Orthorhombic ZrTiCr2Fe2 from first principles

The starting structure is that of ZrMn2 (P6_3/mmc), with half of the Zr replaced by Ti and Mn replaced by equal parts of Cr and Fe in one ordered arrangement.

Method
The geometry is from PBE (420 eV cutoff) under symmetry constraints. Values from the machine-learned potential PET-OMat-S follow a separate relaxation.

Computing times, on virtual CPUs of a shared Intel Xeon (Granite Rapids) server
Method | k-points | One run
PBE | 4×8×8 | 95 s on 16 CPUs
PET-OMat-S | n/a | under 1 s on 1 CPU
One run is the wall time to compute the 12-atom cell from scratch, at fixed geometry with those k-points, plus any analysis of its bands, orbitals and charges, which differs between methods.

The density of states is a broadened average over interpolated bands, and can be 20% or more from the value at the Fermi level itself. The spins were started parallel, and another order may lie lower. The k-mesh alone can make changes of about 3% in the density of states, so its trend here is hardly resolved.

Structure
Orthorhombic, Amm2 (No. 38), with a = 8.143 Å, b = 4.898 Å, c = 8.292 Å
Ti 4c (0.182, 0, 0.333)
Cr 4d (0, 0.253, 0.085), 2a (0, 0, 0.832), 2b (1/2, 0, 0.168)
Fe 4c (0.253, 0, 0.003), 4e (1/2, 0.246, 0.412)
Zr 4c (0.310, 0, 0.667)

Stability
At 0 K, PET-OMat-S finds no imaginary vibration in a supercell of 48 atoms.

Properties
Formation energy (eV/atom): PBE gives −0.166, PET-OMat-S gives −0.166
Spin moment per atom (μB): PBE gives 0.32
Volume per atom (Å³): PBE gives 13.78, PET-OMat-S gives 13.68
Bulk modulus (GPa): PET-OMat-S gives 146
Density of states within 0.4 eV of E_F (states/eV per atom): PBE gives 1.09

It has no band gap in PBE, and the states at the Fermi level are mainly Fe d and Cr d.